Computed properties of CaMgZn2In (I-4m2)

This crystal was modelled from CaMgZn2Al (I-4m2) by replacing Al by In.

Our DFT code relaxed the cell in r2SCAN, with our DFT code's soft PAW datasets, plane waves to 500 eV, Gaussian smearing of 0.1 eV. A copy was also relaxed with the hybrid HSE06 (our DFT code), PBEsol (our DFT code) and the machine-learned potential PET-MAD-S 1.6.

Computing times, on virtual CPUs of a shared AMD EPYC server
Method | k-points | One run
r2SCAN (our DFT code) | 9×9×9 | 59 s on 1 CPU
r2SCAN (GPAW) | 9×9×9 | not given
PBEsol (our DFT code) | 9×9×9 | 35 s on 1 CPU
r2SCAN+D4 (VASP) | 9×9×9 | not given
HSE06 (our DFT code) | 7×7×7 | 62 s on 4 CPUs
HSE03 (our DFT code) | 7×7×7 | 60 s on 4 CPUs
PET-MAD-S 1.6 | n/a | 1.3 s on 1 CPU
One run is the wall time to compute the 5-atom cell from scratch, at fixed geometry with those k-points, plus any analysis of its bands, orbitals and charges, which differs between methods.

HSE06 tends to make a metal's bands too wide and its moments too large, so a GGA is often nearer to measurement. The density of states is a broadened average over interpolated bands, and can be 20% or more from the value at the Fermi level itself.

Property | r2SCAN | HSE06 | PBEsol | PET-MAD-S 1.6
Formation energy (eV/atom) | −0.291 | −0.249 | −0.248 | −0.329
Volume per atom (Å³) | 22.09 | 22.77 | 21.64 | 21.93
Bulk modulus (GPa) | n/a | n/a | 51 | 51
Density of states at E_F (states/eV per atom) | 0.45 | 0.40 | 0.48 | n/a
Highest phonon at Γ (cm⁻¹) | 234 | 225 | 237 | 241

It has no band gap in r2SCAN. It has none in HSE06 or HSE03 either.

At 0 K, r2SCAN finds no imaginary vibration at the zone centre, though local-orbital LDA in the program SIESTA finds almost no stiffness against one strain.

The crystal is tetragonal (I-4m2). Its primitive cell in POSCAR format:
CaMgZn2In
1.0
0 -4.3736 0
-4.3736 0 0
2.1868 -2.1868 -5.7737
Mg In Ca Zn
1 1 1 2
Direct
0.25 0.25 0.5
0.75 0.75 0.5
0 0 0
0.3954 0.6046 0.2091
0.6046 0.3954 0.7909